Relaxed structures: NiPbF6

In NiPbF6, one Pb atom in 4 was replaced by Sn or Bi. All runs used one cell of 32 atoms, in which the atoms and the lattice relaxed.

NiPbF6 (R-3), spin-polarized, relaxed in r2SCAN+rVV10:
{"group": "R-3", "cell": {"a": 5.007, "c": 14.199}, "sites": [["F", "18f", 0.0016, 0.6812, 0.5813], ["Ni", "3b", 0, 0, 0.5], ["Pb", "3a", 0, 0, 0]]}

NiPbF6 (R-3), spin-polarized, relaxed in HISS:
{"group": "R-3", "cell": {"a": 5.335, "c": 14.036}, "sites": [["F", "18f", 0.0049, 0.614, 0.2492], ["Ni", "3b", 0, 0, 0.5], ["Pb", "3a", 0, 0, 0]]}

Sn substituting for Pb in NiPbF6 (R-3), 1 in 4, spin-polarized, relaxed in r2SCAN:
{"group": "R-3", "cell": {"a": 10.195, "c": 14.112}, "sites": [["F", "18f", 0.0023, 0.6776, 0.755], ["F", "18f", 0.0044, 0.16, 0.4181], ["F", "18f", 0.0074, 0.18, 0.7513], ["F", "18f", 0.019, 0.8517, 0.919], ["Ni", "3b", 0, 0, 0.5], ["Ni", "9d", 0, 0.5, 0.5], ["Pb", "9e", 0, 0.5, 0], ["Sn", "3a", 0, 0, 0]]}

Sn substituting for Pb in NiPbF6 (R-3), 1 in 4, spin-polarized, relaxed in PBEsol:
{"group": "R-3", "cell": {"a": 10.324, "c": 14.044}, "sites": [["F", "18f", 0.0054, 0.6826, 0.7571], ["F", "18f", 0.0059, 0.1566, 0.4196], ["F", "18f", 0.0116, 0.1856, 0.7523], ["F", "18f", 0.022, 0.8541, 0.9185], ["Ni", "3b", 0, 0, 0.5], ["Ni", "9d", 0, 0.5, 0.5], ["Pb", "9e", 0, 0.5, 0], ["Sn", "3a", 0, 0, 0]]}

Sn substituting for Pb in NiPbF6 (R-3), 1 in 4, spin-polarized, relaxed in r2SCAN+rVV10:
{"group": "R-3", "cell": {"a": 9.986, "c": 14.127}, "sites": [["F", "18f", 0.0017, 0.8405, 0.5818], ["F", "18f", 0.0023, 0.6638, 0.4215], ["F", "18f", 0.0076, 0.1741, 0.7517], ["F", "18f", 0.013, 0.8451, 0.9191], ["Ni", "3b", 0, 0, 0.5], ["Ni", "9d", 0, 0.5, 0.5], ["Pb", "9e", 0, 0.5, 0], ["Sn", "3a", 0, 0, 0]]}

Sn substituting for Pb in NiPbF6 (R-3), 1 in 4, spin-polarized, relaxed in HISS:
{"group": "R-3", "cell": {"a": 10.668, "c": 13.95}, "sites": [["F", "18f", 0.0014, 0.3056, 0.2454], ["F", "18f", 0.0051, 0.1975, 0.7489], ["F", "18f", 0.0242, 0.1638, 0.417], ["F", "18f", 0.0366, 0.8714, 0.919], ["Ni", "3b", 0, 0, 0.5], ["Ni", "9d", 0, 0.5, 0.5], ["Pb", "9e", 0, 0.5, 0], ["Sn", "3a", 0, 0, 0]]}

Bi substituting for Pb in NiPbF6 (R-3), 1 in 4, spin-polarized, relaxed in r2SCAN:
{"group": "R-3", "cell": {"a": 10.235, "c": 14.28}, "sites": [["Bi", "3a", 0, 0, 0], ["F", "18f", 0.0044, 0.1783, 0.7524], ["F", "18f", 0.005, 0.6565, 0.4155], ["F", "18f", 0.0099, 0.1615, 0.4194], ["F", "18f", 0.0117, 0.8306, 0.9088], ["Ni", "3b", 0, 0, 0.5], ["Ni", "9d", 0, 0.5, 0.5], ["Pb", "9e", 0, 0.5, 0]]}

Bi substituting for Pb in NiPbF6 (R-3), 1 in 4, spin-polarized, relaxed in PBEsol:
{"group": "R-3", "cell": {"a": 10.415, "c": 14.181}, "sites": [["Bi", "3a", 0, 0, 0], ["F", "18f", 0.0077, 0.185, 0.7545], ["F", "18f", 0.0084, 0.654, 0.4174], ["F", "18f", 0.0118, 0.1577, 0.4206], ["F", "18f", 0.0207, 0.838, 0.9088], ["Ni", "3b", 0, 0, 0.5], ["Ni", "9d", 0, 0.5, 0.5], ["Pb", "9e", 0, 0.5, 0]]}

Bi substituting for Pb in NiPbF6 (R-3), 1 in 4, spin-polarized, relaxed in r2SCAN+rVV10:
{"group": "R-3", "cell": {"a": 10.033, "c": 14.285}, "sites": [["Bi", "3a", 0, 0, 0], ["F", "18f", 0.0011, 0.3441, 0.5843], ["F", "18f", 0.0039, 0.161, 0.4194], ["F", "18f", 0.0054, 0.1731, 0.7521], ["F", "18f", 0.0061, 0.8249, 0.9086], ["Ni", "3b", 0, 0, 0.5], ["Ni", "9d", 0, 0.5, 0.5], ["Pb", "9e", 0, 0.5, 0]]}
